Monoclinic TaVSb2O10 from first principles

This crystal was built from TaNbO5 (Pm; itself made from Ta2O5 by substitution) by replacing Nb by Sb, then replacing 50% of the Ta by V in an ordered pattern.

How was it computed?
LDA: plane-wave DFT (VASP), gave the structure
PBE0: hybrid DFT (VASP), at the LDA geometry
PET-MAD-S 1.6: machine-learned potential, relaxed for itself

Computing times, on virtual CPUs of a shared server
Method | k-points | One run
LDA (VASP) | 5×5×4 | 6 min on 1 CPU
r2SCAN (VASP) | 5×5×4 | 3.9 min on 4 CPUs
PBE0 (VASP) | 3×3×2 | 6.9 min on 8 CPUs
PET-MAD-S 1.6 | n/a | under 1 s on 1 CPU
One run is the wall time to compute the 14-atom cell from scratch, at fixed geometry with those k-points, plus any analysis of its bands, orbitals and charges, which differs between methods.

A machine-learned potential finds that this structure, once disturbed, distorts and gains at least 14 meV per atom. In LDA, the valence edge lies off the points of symmetry and was only roughly located, which at times puts the hole mass 10% or more off.

Where are the atoms?
The crystal is monoclinic (Cm). Its primitive cell in extended XYZ format, in Å:
14
Lattice="-3.8053 -3.7466 0.0204 -3.8053 3.7466 0.0204 1.8388 0 -6.3846" pbc="T T T"
O -4.754 -1.778 -1.232
O -4.754 1.778 -1.232
O -1.013 -1.881 -4.923
O -1.013 1.881 -4.923
O -6.645 0 -0.8
O -2.87 0 -0.822
O 0.893 0 -5.599
O -2.915 0 -5.596
O -0.988 0 -3.197
O -4.792 0 -3.08
Sb -1.03 0 -5.145
Sb -4.79 0 -5.1
V -4.776 0 -1.389
Ta -0.954 0 -1.368

What does the calculation predict?
Property | Method and value
Band gap (eV) | LDA gives 1.10, PBE0 gives 3.26
Formation energy (eV/atom) | LDA gives −2.212
Volume per atom (Å³) | LDA gives 12.98, PET-MAD-S 1.6 gives 13.16
Harmonic-mean hole mass (m_e) | LDA gives 2.08

In LDA the gap is nearly direct in this ordered cell; the valence edge is mainly O p; the conduction edge is mainly V d and Ta d. Local-orbital BLYP in the program SIESTA has no result, as its relaxation didn't settle in 14 steps.

What is known of its stability?
At 0 K, PET-MAD-S 1.6 finds it unstable, with imaginary vibration at the zone centre (down to 272i cm⁻¹).